Relaxed structures: TiV2NbO8

Biaxial strain was applied to TiV2NbO8 in the (010) plane. Positive strain is tensile. Indices refer to the conventional cell of the ordered crystal (C2/m). The atoms and the rest of the lattice relaxed, so that the only stress is the imposed one.

TiV2NbO8 (C2/m), -1% biaxial strain in the (010) plane, spin-polarized, relaxed in PBE:
{"group": "C2/m", "cell": {"a": 9.249, "b": 5.958, "c": 4.626, "beta": 90.35}, "sites": [["Nb", "2c", 0, 0, 0.5], ["O", "4i", 0.1523, 0, 0.8078], ["O", "4i", 0.1533, 0.5, 0.804], ["O", "8j", 0.0988, 0.252, 0.3026], ["Ti", "2d", 0, 0.5, 0.5], ["V", "4e", 0.25, 0.25, 0]]}

TiV2NbO8 (C2/m), -0.5% biaxial strain in the (010) plane, spin-polarized, relaxed in PBE:
{"group": "C2/m", "cell": {"a": 9.295, "b": 5.938, "c": 4.649, "beta": 90.35}, "sites": [["Nb", "2c", 0, 0, 0.5], ["O", "4i", 0.1522, 0, 0.8075], ["O", "4i", 0.1534, 0.5, 0.8043], ["O", "8j", 0.0987, 0.2521, 0.3028], ["Ti", "2d", 0, 0.5, 0.5], ["V", "4e", 0.25, 0.25, 0]]}

TiV2NbO8 (C2/m), +0.5% biaxial strain in the (010) plane, spin-polarized, relaxed in PBE:
{"group": "C2/m", "cell": {"a": 9.389, "b": 5.901, "c": 4.696, "beta": 90.35}, "sites": [["Nb", "2c", 0, 0, 0.5], ["O", "4i", 0.152, 0, 0.8069], ["O", "4i", 0.1538, 0.5, 0.8051], ["O", "8j", 0.0985, 0.2522, 0.3033], ["Ti", "2d", 0, 0.5, 0.5], ["V", "4e", 0.25, 0.25, 0]]}

TiV2NbO8 (C2/m), +1% biaxial strain in the (010) plane, spin-polarized, relaxed in PBE:
{"group": "C2/m", "cell": {"a": 9.435, "b": 5.883, "c": 4.719, "beta": 90.35}, "sites": [["Nb", "2c", 0, 0, 0.5], ["O", "4i", 0.1519, 0, 0.8067], ["O", "4i", 0.1541, 0.5, 0.8055], ["O", "8j", 0.0983, 0.2523, 0.3036], ["Ti", "2d", 0, 0.5, 0.5], ["V", "4e", 0.25, 0.25, 0]]}

TiV2NbO8 (C2/m), +1% biaxial strain in the (010) plane, other dimensions held, spin-polarized, relaxed in PBE:
{"group": "C2/m", "cell": {"a": 9.435, "b": 5.918, "c": 4.719, "beta": 90.35}, "sites": [["Nb", "2c", 0, 0, 0.5], ["O", "4i", 0.152, 0, 0.8071], ["O", "4i", 0.1541, 0.5, 0.8059], ["O", "8j", 0.0981, 0.2521, 0.3042], ["Ti", "2d", 0, 0.5, 0.5], ["V", "4e", 0.25, 0.25, 0]]}
